Relaxed structures: CdS

Films of CdS with (110) faces were cut to different thicknesses. Each has the bulk's composition, and bare surfaces. The in-plane lattice was held at the bulk's, and all atoms relaxed.

The (110) surface of CdS (F-43m), 12.6 Å film, relaxed in PBE (VASP):
12
Lattice="5.9322 0 0 0 4.1947 0 0 0 23.4803" pbc="T T F"
S 1.476 0 6.334
Cd 2.659 2.097 6.956
Cd 0.085 0 8.462
S 4.533 2.097 8.637
S 1.551 0 10.632
Cd 3.043 2.097 10.764
Cd 0.077 0 12.717
S 4.517 2.097 12.848
S 1.567 0 14.843
Cd 3.051 2.097 15.018
Cd 5.625 0 16.525
S 4.443 2.097 17.147

The (110) surface of CdS (F-43m), 16.8 Å film, relaxed in PBE (VASP):
16
Lattice="5.9322 0 0 0 4.1947 0 0 0 27.6724" pbc="T T F"
S 1.453 0 6.331
Cd 2.639 2.097 6.943
Cd 0.069 0 8.466
S 4.514 2.097 8.623
S 1.526 0 10.64
Cd 3.018 2.097 10.739
Cd 0.066 0 12.748
S 4.511 2.097 12.813
S 1.545 0 14.859
Cd 3.032 2.097 14.924
Cd 0.052 0 16.933
S 4.492 2.097 17.032
S 1.548 0 19.049
Cd 3.035 2.097 19.207
Cd 5.605 0 20.73
S 4.419 2.097 21.342
